Monoclinic Mg4TiSnO8 from first principles

This crystal was modelled from Cd4HfSnO8 (P2/m; itself made from Cd2SnO4 by substitution) by replacing Cd by Mg, then replacing Hf by Ti.

Structure relaxed by PBEsol in the program VASP. Also run on that structure: the hybrid HSE06 (VASP) and local-orbital LDA+U (SIESTA; U = 2.5 eV on Ti 3d).

Computing times, on virtual CPUs of a shared Intel Xeon server
Method | k-points | One run
PBEsol (VASP) | 5×8×3 | not given
LDA+U (SIESTA) | 5×8×3 | 68 s on 4 CPUs
r2SCAN (VASP) | 5×8×3 | not given
HSE06 (VASP) | 3×5×2 | not given
One run is the wall time to compute the 14-atom cell from scratch, at fixed geometry with those k-points, plus any analysis of its bands, orbitals and charges, which differs between methods.

data_Mg4TiSnO8
_symmetry_space_group_name_H-M 'P2/m'
_symmetry_Int_Tables_number 10
_cell_length_a 5.134
_cell_length_b 3.005
_cell_length_c 9.668
_cell_angle_alpha 90
_cell_angle_beta 90.17
_cell_angle_gamma 90
loop_
_atom_site_label
_atom_site_fract_x
_atom_site_fract_y
_atom_site_fract_z
O1 0.7882 0 0.1833
O2 0.2912 0 0.3298
O3 0.2946 0.5 0.5776
O4 0.2177 0.5 0.0888
Mg1 0.0215 0.5 0.2961
Mg2 0.5217 0.5 0.2179
Sn1 0 0 0
Ti1 0.5 0 0.5

Mg has 6 O at 2.00 to 2.25 Å; Ti has 6 O at 1.96 to 1.98 Å; Sn has 6 O at 2.06 to 2.08 Å.

At 0 K, PBEsol finds it unstable, with imaginary vibration at the zone centre (down to 100i cm⁻¹).

Property | Method and value
Band gap (eV) | PBEsol gives 2.79, HSE06 gives 4.48, LDA+U gives 3.09
Formation energy (eV/atom) | PBEsol gives −2.640
Volume per atom (Å³) | PBEsol gives 10.65
Bulk modulus (GPa) | PBEsol gives 146
Harmonic-mean hole mass (m_e) | LDA+U gives 1.20
Mean electronic permittivity | PBEsol gives 4.00

In PBEsol the gap is nearly direct; the valence edge is mainly O p; the conduction edge is mainly Ti d.